Computed properties of TiVGe2 (R-3m)

TiVGe2 was modelled from TiVC2 (R-3m; itself made from TiC by substitution) by replacing C by Ge.

Method
The geometry is from r2SCAN (VASP, 520 eV cutoff) under symmetry constraints. Values from PBE (GPAW), the machine-learned potential PET-MAD-S 1.6 and LAK (VASP) follow a separate relaxation.

Computing times, on virtual CPUs of a shared server
Method | k-points | One run
r2SCAN (VASP) | 12×12×12 | not given
r2SCAN (GPAW) | 12×12×12 | 7.1 min on 8 CPUs
PBE (GPAW) | 12×12×12 | 3.1 min on 6 CPUs
LAK (VASP) | 12×12×12 | not given
PET-MAD-S 1.6 | n/a | under 1 s on 1 CPU
One run is the wall time to compute the 4-atom cell from scratch, at fixed geometry with those k-points, plus any analysis of its bands, orbitals and charges, which differs between methods.

A machine-learned potential finds that this structure, once disturbed, distorts and gains at least 112 meV per atom. The density of states is a broadened average over interpolated bands, and can be 20% or more from the value at the Fermi level itself. The Fermi velocity is from interpolated bands, which at times puts it 10 to 20% too low.

Structure
Trigonal, R-3m (No. 166, hexagonal axes), with a = 3.577 Å, c = 17.759 Å
Ge 6c (0, 0, 0.2465)
Ti 3a (0, 0, 0)
V 3b (0, 0, 1/2)

Properties
Property | r2SCAN | PBE | PET-MAD-S 1.6 | LAK
Formation energy (eV/atom) | −0.236 | −0.193 | −0.244 | −0.113
Volume per atom (Å³) | 16.40 | 16.63 | 16.21 | 16.85
Bulk modulus (GPa) | n/a | n/a | 109 | n/a
Density of states at E_F (states/eV per atom) | 0.77 | 0.79 | n/a | 0.77
Mean Fermi velocity (10⁵ m/s) | 2.6 | 2.5 | n/a | 2.6

It has no band gap in r2SCAN, and the states at the Fermi level are mainly V d and Ti d.

Stability
At 0 K, PET-MAD-S 1.6 finds it unstable, with imaginary vibration in a supercell of 32 atoms (down to 28i cm⁻¹).